Relaxed structures: CdZnIn4O8

One point defect at a time was put into CdZnIn4O8: O interstitial; Zn interstitial; Li interstitial. The perfect cell has 28 atoms. Its lattice was held, and the atoms relaxed.

CdZnIn4O8 (C2/m), relaxed in r2SCAN:
{"group": "C2/m", "cell": {"a": 11.014, "b": 6.446, "c": 6.335, "beta": 124.58}, "sites": [["Cd", "2a", 0, 0, 0], ["In", "4f", 0.25, 0.25, 0.5], ["In", "4i", 0.1163, 0.5, 0.8635], ["O", "4i", 0.2464, 0, 0.7337], ["O", "4i", 0.249, 0.5, 0.728], ["O", "8j", 0.0124, 0.2344, 0.2787], ["Zn", "2c", 0, 0, 0.5]]}

CdZnIn4O8 (C2/m), relaxed in PBEsol:
{"group": "C2/m", "cell": {"a": 11.006, "b": 6.447, "c": 6.326, "beta": 124.62}, "sites": [["Cd", "2a", 0, 0, 0], ["In", "4f", 0.25, 0.25, 0.5], ["In", "4i", 0.1159, 0.5, 0.8633], ["O", "4i", 0.2455, 0, 0.733], ["O", "4i", 0.2493, 0.5, 0.7288], ["O", "8j", 0.0121, 0.2333, 0.2784], ["Zn", "2c", 0, 0, 0.5]]}

CdZnIn4O8 (C2/m), relaxed in r2SCAN+D4:
{"group": "C2/m", "cell": {"a": 10.984, "b": 6.432, "c": 6.32, "beta": 124.57}, "sites": [["Cd", "2a", 0, 0, 0], ["In", "4f", 0.25, 0.25, 0.5], ["In", "4i", 0.1164, 0.5, 0.8638], ["O", "4i", 0.2462, 0, 0.7336], ["O", "4i", 0.249, 0.5, 0.7281], ["O", "8j", 0.0123, 0.2344, 0.2786], ["Zn", "2c", 0, 0, 0.5]]}

A neutral O interstitial in CdZnIn4O8 (C2/m), 28-atom cell, relaxed in r2SCAN:
29
Lattice="1.9133 -3.2229 5.2154 1.9133 3.2229 5.2154 -9.1004 3.2229 5.2191" pbc="T T T"
Cd -0.018 0.005 0.018
O -2.796 1.572 3.812
O 0.81 -0.003 3.978
O -0.612 0.056 4.393
Cd -3.553 -0.009 5.251
In -5.347 3.217 5.929
In 0.111 0.005 6.381
O -7.298 3.224 6.606
O -4.452 1.514 6.68
O -1.739 3.216 6.693
O 1.08 -1.764 6.799
O -1.898 -0.007 6.781
O 1.08 1.774 6.799
In -8.045 1.58 7.791
Zn -5.33 0.001 7.851
In -2.692 1.613 7.909
Zn 0.042 3.224 7.9
In -2.699 4.821 7.906
O 2.051 0.002 9.003
O -6.253 1.452 8.971
O -0.867 1.637 9.026
O -6.25 5.001 8.975
O -3.571 -0.004 9.082
O -3.488 3.217 9.085
In -5.474 3.225 9.692
In 0.127 -0.014 9.822
O -5.353 3.223 11.776
O -2.543 1.698 11.896
In -6.13 1.643 13.01

A neutral Zn interstitial in CdZnIn4O8 (C2/m), 28-atom cell, relaxed in r2SCAN:
29
Lattice="1.9133 -3.2229 5.2154 1.9133 3.2229 5.2154 -9.1004 3.2229 5.2191" pbc="T T T"
O -2.638 1.457 3.696
O -0.057 -0.105 3.784
Zn -0.839 1.5 5.151
In -5.285 3.142 5.822
O -1.644 -0.04 6.448
O -7.272 3.112 6.531
O -1.621 3.106 6.518
O 0.939 -1.768 6.565
O -4.45 1.411 6.62
O 0.96 1.543 6.606
In -8.098 4.672 7.727
In 0.118 -0.111 7.759
In -2.68 1.552 7.794
Zn 0.118 3.112 7.759
In -2.69 4.702 7.838
O -3.505 -0.086 8.933
O -6.37 1.362 8.917
O -6.329 4.812 8.902
O -0.704 1.546 8.952
O -3.507 3.112 8.99
O 1.879 -0.182 9.069
In -5.494 3.081 9.699
In 1.074 1.5 10.366
Cd -1.75 3.16 10.369
Cd -7.116 6.287 10.368
O -2.495 1.639 11.82
O -5.36 3.087 11.803
In -6.176 4.744 12.899
Zn -3.476 3.112 12.976

A neutral Zn interstitial in CdZnIn4O8 (C2/m), 28-atom cell, relaxed in PBEsol:
29
Lattice="1.9114 -3.2234 5.2051 1.9114 3.2234 5.2051 -9.0948 3.2234 5.2099" pbc="T T T"
O -2.633 1.454 3.694
O -0.059 -0.104 3.777
Zn -0.839 1.501 5.141
In -5.274 3.142 5.814
O -1.643 -0.031 6.427
O 0.937 -1.771 6.549
O -7.265 3.112 6.513
O -1.619 3.105 6.505
O -4.449 1.403 6.606
O 0.955 1.547 6.588
In 0.117 -0.111 7.744
Zn 0.117 3.112 7.744
In -8.094 4.673 7.711
In -2.679 1.552 7.782
In -2.685 4.701 7.824
O -3.51 -0.088 8.916
O -6.367 1.355 8.903
O -0.704 1.548 8.938
O -6.324 4.822 8.886
O -3.508 3.112 8.979
O 1.876 -0.191 9.06
In -5.499 3.083 9.678
In 1.072 1.501 10.346
Cd -1.749 3.161 10.347
Cd -7.113 6.287 10.35
O -2.495 1.646 11.794
O -5.352 3.089 11.781
In -6.177 4.747 12.874
Zn -3.475 3.112 12.951

A neutral Zn interstitial in CdZnIn4O8 (C2/m), 28-atom cell, relaxed in r2SCAN+D4:
29
Lattice="1.9078 -3.2161 5.2031 1.9078 3.2161 5.2031 -9.0763 3.2161 5.2075" pbc="T T T"
O -2.628 1.455 3.693
O -0.055 -0.104 3.777
Zn -0.837 1.497 5.139
In -5.27 3.136 5.807
O -1.642 -0.042 6.435
O 0.937 -1.764 6.548
O -7.251 3.104 6.516
O -1.619 3.099 6.501
O -4.441 1.408 6.604
O 0.953 1.539 6.585
In 0.117 -0.111 7.741
Zn 0.117 3.105 7.741
In -8.076 4.662 7.71
In -2.674 1.549 7.775
In -2.682 4.693 7.819
O -3.498 -0.086 8.912
O -6.352 1.358 8.897
O -0.704 1.542 8.933
O -6.31 4.802 8.881
O 1.876 -0.179 9.046
O -3.499 3.106 8.969
In -5.48 3.074 9.678
In 1.071 1.497 10.342
Cd -1.746 3.153 10.345
Cd -7.096 6.273 10.344
O -2.491 1.636 11.792
O -5.345 3.08 11.777
Zn -3.468 3.105 12.946
In -6.16 4.734 12.869

A neutral Li interstitial in CdZnIn4O8 (C2/m), 28-atom cell, relaxed in r2SCAN:
29
Lattice="1.9133 -3.2229 5.2154 1.9133 3.2229 5.2154 -9.1004 3.2229 5.2191" pbc="T T T"
O -2.705 1.36 3.737
O 0.222 -0.049 4.057
Li -1.587 -0.054 4.504
Cd -8.969 3.174 5.28
In -5.367 3.173 5.949
In 0.362 -0.047 6.153
O -1.751 -0.051 6.497
O -1.838 3.172 6.519
O -4.484 1.448 6.697
O 1.138 -1.824 6.773
O 1.137 1.729 6.774
O -7.268 3.174 6.762
Zn -0.063 3.176 7.399
In -2.64 1.541 7.777
In -2.64 4.804 7.777
In -8.089 1.581 7.97
In -8.089 4.767 7.969
O -3.523 3.173 8.906
O -3.425 -0.051 9.04
O -0.792 1.759 8.954
O 2.058 -0.049 9.11
O -6.249 1.443 9.058
O -6.25 4.904 9.058
In 0.039 -0.052 9.625
In -5.401 3.174 9.812
Cd -1.979 3.172 10.439
O -2.572 1.675 11.913
O -5.361 3.174 11.919
Zn -3.471 3.173 13.105

A neutral Li interstitial in CdZnIn4O8 (C2/m), 28-atom cell, relaxed in PBEsol:
29
Lattice="1.9114 -3.2234 5.2051 1.9114 3.2234 5.2051 -9.0948 3.2234 5.2099" pbc="T T T"
O -2.706 1.353 3.727
O 0.232 -0.049 4.058
Li -1.581 -0.054 4.498
Cd -8.958 3.175 5.275
In -5.361 3.173 5.935
In 0.372 -0.047 6.154
O -1.747 -0.051 6.486
O -1.843 3.173 6.499
O -4.487 1.441 6.677
O 1.139 -1.832 6.763
O 1.138 1.738 6.765
O -7.263 3.174 6.75
Zn -0.073 3.177 7.377
In -2.64 1.539 7.756
In -8.082 1.582 7.963
In -8.082 4.767 7.963
O -0.796 1.766 8.934
O -3.528 3.173 8.881
O -3.436 -0.051 9.016
O -6.24 1.436 9.046
O -6.24 4.913 9.046
O 2.057 -0.049 9.101
In 0.032 -0.052 9.593
In -5.403 3.174 9.799
Cd -1.987 3.173 10.409
O -2.576 1.682 11.883
O -5.352 3.175 11.905
In -0.73 1.583 12.961
Zn -3.469 3.174 13.08

A neutral Li interstitial in CdZnIn4O8 (C2/m), 28-atom cell, relaxed in r2SCAN+D4:
29
Lattice="1.9078 -3.2161 5.2031 1.9078 3.2161 5.2031 -9.0763 3.2161 5.2075" pbc="T T T"
O -2.697 1.357 3.728
O 0.219 -0.049 4.048
Li -1.584 -0.051 4.495
Cd -8.944 3.167 5.27
In -5.352 3.166 5.933
In 0.362 -0.049 6.139
O -1.747 -0.05 6.479
O -1.834 3.166 6.501
O -4.475 1.444 6.68
O -7.248 3.167 6.749
O 1.135 -1.822 6.758
O 1.135 1.724 6.759
Zn -0.063 3.167 7.383
In -2.633 1.538 7.756
In -8.067 1.577 7.954
In -8.067 4.756 7.954
O -0.79 1.758 8.932
O -3.517 3.166 8.881
O -3.416 -0.05 9.018
O -6.23 1.44 9.039
O -6.23 4.894 9.039
O 2.052 -0.049 9.092
In 0.036 -0.05 9.6
In -5.386 3.167 9.793
Cd -1.977 3.166 10.412
O -2.568 1.672 11.883
O -5.345 3.167 11.894
In -0.726 1.578 12.959
Zn -3.462 3.167 13.076
